Pt5PdSi3 (C2)

The starting structure is that of Pt2Si (I4/mmm), with 1/6 of the Pt replaced by Pd in one ordered arrangement.

Method
Structure relaxed by PBE in a DFT program. Relaxed separately: the machine-learned potential PET-OMat-S.

Computing times, on virtual CPUs of a shared Intel Xeon (Granite Rapids) server
Method | k-points | One run
PBE | 6×6×8 | 1.8 min on 2 CPUs
r2SCAN | 6×6×8 | 3 min on 1 CPU
PET-OMat-S | n/a | under 1 s on 1 CPU
One run is the wall time to compute the 9-atom cell from scratch, at fixed geometry with those k-points, plus any analysis of its bands, orbitals and charges, which differs between methods.

The density of states is a broadened average over interpolated bands, and can be 20% or more from the value at the Fermi level itself.

Properties
Property | PBE | PET-OMat-S
Formation energy (eV/atom) | −0.709 | −0.706
Volume per atom (Å³) | 15.77 | 15.72
Bulk modulus (GPa) | 198 | 191
Density of states at E_F (states/eV per atom) | 0.28 | n/a
Shear modulus (GPa) | 66 | 48
Highest phonon at Γ (cm⁻¹) | 340 | 345

It has no band gap in PBE.

Stability
At 0 K, PBE finds no imaginary vibration at the zone centre.

Structure
The crystal is monoclinic (C2). Its primitive cell in fractional coordinates:
a, b, c = 6.974, 6.974, 4.1 Å; α, β, γ = 103.94°, 103.94°, 47.52°
Si 0.9998 0.6647 0.3329
Si 0.3353 0.0002 0.6671
Si 0.6649 0.3351 0
Pd 0.9173 0.0827 0.5
Pt 0.751 0.9177 0.835
Pt 0.2505 0.4172 0.8334
Pt 0.0823 0.249 0.165
Pt 0.5828 0.7495 0.1666
Pt 0.4161 0.5839 0.5